Relaxed structures: Zr2NiAu3Al2

One point defect at a time was put into Zr2NiAu3Al2: Al-on-Ni antisite; Zr vacancy (next to 6 Al, 7 Au and 1 Ni); C interstitial. The perfect cell has 32 atoms. Its lattice was held, and the atoms relaxed.

A neutral Al-on-Ni antisite in Zr2NiAu3Al2 (P3m1), 32-atom cell, relaxed in r2SCAN:
{"group": "P3m1", "cell": {"a": 8.709, "c": 8.513}, "sites": [["Al", "1a", 0, 0, 0.2504], ["Al", "1a", 0, 0, 0.7486], ["Al", "1c", "2/3", "1/3", 0.6661], ["Al", "3d", 0.0155, 0.5077, 0.731], ["Al", "3d", 0.5012, 0.0024, 0.2628], ["Au", "1b", "1/3", "2/3", 0.1636], ["Au", "1b", "1/3", "2/3", 0.8417], ["Au", "1c", "2/3", "1/3", 0.3746], ["Au", "3d", 0.1707, 0.3414, 0.3507], ["Au", "3d", 0.3386, 0.1693, 0.1669], ["Au", "3d", 0.3473, 0.1736, 0.8333], ["Ni", "3d", 0.1684, 0.3368, 0.6792], ["Zr", "1b", "1/3", "2/3", 0.514], ["Zr", "1c", "2/3", "1/3", 0.0132], ["Zr", "3d", 0.1609, 0.3217, 0.997], ["Zr", "3d", 0.3013, 0.1507, 0.5131]]}

A neutral Al-on-Ni antisite in Zr2NiAu3Al2 (P3m1), 32-atom cell, relaxed in PBEsol:
{"group": "P3m1", "cell": {"a": 8.673, "c": 8.434}, "sites": [["Al", "1a", 0, 0, 0.2539], ["Al", "1a", 0, 0, 0.7485], ["Al", "1b", "1/3", "2/3", 0.3356], ["Al", "3d", 0.0009, 0.5005, 0.7386], ["Al", "3d", 0.5072, 0.0145, 0.2685], ["Au", "1b", "1/3", "2/3", 0.6335], ["Au", "1c", "2/3", "1/3", 0.1592], ["Au", "1c", "2/3", "1/3", 0.835], ["Au", "3d", 0.1683, 0.3365, 0.8323], ["Au", "3d", 0.1723, 0.3445, 0.1646], ["Au", "3d", 0.3391, 0.1696, 0.6476], ["Ni", "3d", 0.3336, 0.1668, 0.3212], ["Zr", "1b", "1/3", "2/3", 0.9882], ["Zr", "1c", "2/3", "1/3", 0.4863], ["Zr", "3d", 0.1543, 0.3086, 0.4866], ["Zr", "3d", 0.3257, 0.1629, 0.0024]]}

A neutral Zr vacancy (next to 6 Al, 7 Au and 1 Ni) in Zr2NiAu3Al2 (P3m1), 32-atom cell, relaxed in r2SCAN:
{"group": "P3m1", "cell": {"a": 8.709, "c": 8.513}, "sites": [["Al", "1b", "1/3", "2/3", 0.276], ["Al", "1b", "1/3", "2/3", 0.7221], ["Al", "3d", 0.3262, 0.1631, 0.7363], ["Al", "3d", 0.3281, 0.1641, 0.2553], ["Au", "1a", 0, 0, 0.3458], ["Au", "1c", "2/3", "1/3", 0.1674], ["Au", "1c", "2/3", "1/3", 0.8369], ["Au", "3d", 0.1698, 0.3397, 0.838], ["Au", "3d", 0.1711, 0.3421, 0.1685], ["Au", "3d", 0.5024, 0.0049, 0.3571], ["Ni", "1a", 0, 0, 0.6654], ["Ni", "3d", 0.5024, 0.0049, 0.679], ["Zr", "1c", "2/3", "1/3", 0.5185], ["Zr", "3d", 0.0009, 0.5005, 0.9975], ["Zr", "3d", 0.1648, 0.3296, 0.5162]]}

A neutral Zr vacancy (next to 6 Al, 7 Au and 1 Ni) in Zr2NiAu3Al2 (P3m1), 32-atom cell, relaxed in PBEsol:
{"group": "P3m1", "cell": {"a": 8.673, "c": 8.434}, "sites": [["Al", "1c", "2/3", "1/3", 0.2776], ["Al", "1c", "2/3", "1/3", 0.7251], ["Al", "3d", 0.1632, 0.3265, 0.2634], ["Al", "3d", 0.1641, 0.3282, 0.745], ["Au", "1a", 0, 0, 0.6539], ["Au", "1b", "1/3", "2/3", 0.1625], ["Au", "1b", "1/3", "2/3", 0.8312], ["Au", "3d", 0.0041, 0.5021, 0.6435], ["Au", "3d", 0.3395, 0.1698, 0.1615], ["Au", "3d", 0.3415, 0.1708, 0.8313], ["Ni", "1a", 0, 0, 0.3341], ["Ni", "3d", 0.0043, 0.5022, 0.3216], ["Zr", "1b", "1/3", "2/3", 0.482], ["Zr", "3d", 0.3293, 0.1646, 0.4842], ["Zr", "3d", 0.5003, 0.0006, 0.0023]]}

A neutral C interstitial in Zr2NiAu3Al2 (P3m1), 32-atom cell, relaxed in r2SCAN:
33
Lattice="0 0 8.513 8.7086 0 0 -4.3543 7.5419 0" pbc="T T T"
Au 0.05 2.503 1.345
Au 2.212 6.247 1.345
Au 4.403 2.486 1.359
Au -2.174 6.283 1.35
Al 6.589 1.224 2.193
Al 0.042 5.003 2.206
Al 2.194 1.25 2.31
Al 4.368 5.017 2.31
Ni 2.253 3.727 2.624
Ni -2.172 3.829 2.671
Ni -0.047 7.509 2.671
Ni -4.272 7.494 2.758
C 7.338 0.792 4.066
Zr -0.075 2.548 4.087
Zr 4.448 2.46 4.08
Zr -2.028 6.199 4.075
Zr 2.11 6.333 4.087
Au 2.257 3.725 5.369
Au 4.331 -0.001 5.506
Au -2.188 3.792 5.506
Au -4.126 7.41 5.473
Al 6.649 1.189 6.044
Al 2.219 1.276 6.285
Al 0.069 4.988 6.261
Al 4.359 4.982 6.285
Au 0.024 2.482 7.048
Au 2.217 6.28 7.048
Au 4.432 2.469 7.066
Au -2.108 6.245 7.089
Zr -2.131 3.733 8.505
Zr 2.237 3.737 8.457
Zr -4.348 7.538 8.491
Zr 0.056 7.521 8.505

A neutral C interstitial in Zr2NiAu3Al2 (P3m1), 32-atom cell, relaxed in PBEsol:
33
Lattice="0 0 8.4341 8.6729 0 0 -4.3365 7.511 0" pbc="T T T"
Au 0.052 2.492 1.326
Au 4.381 2.478 1.339
Au 2.205 6.22 1.326
Au -2.163 6.256 1.333
Al 6.558 1.221 2.161
Al 0.04 4.984 2.169
Al 2.187 1.245 2.282
Al 4.352 4.994 2.282
Ni 2.24 3.714 2.612
Ni -2.16 3.806 2.656
Ni -4.258 7.466 2.74
Ni -0.039 7.479 2.656
C 7.329 0.776 4.028
Zr -0.064 2.539 4.048
Zr 4.427 2.451 4.044
Zr -2.033 6.181 4.039
Zr 2.105 6.297 4.048
Au 2.245 3.711 5.333
Au -4.129 7.391 5.428
Au -2.171 3.778 5.45
Au -0.021 7.503 5.45
Al 6.61 1.191 5.997
Al 2.211 1.267 6.239
Al 0.067 4.969 6.224
Al 4.344 4.962 6.239
Au 0.022 2.471 6.976
Au 4.418 2.456 6.989
Au -2.106 6.223 7.01
Au 2.208 6.256 6.976
Zr -2.123 3.718 8.424
Zr 2.229 3.721 8.381
Zr -4.327 7.505 8.414
Zr 0.055 7.491 8.424
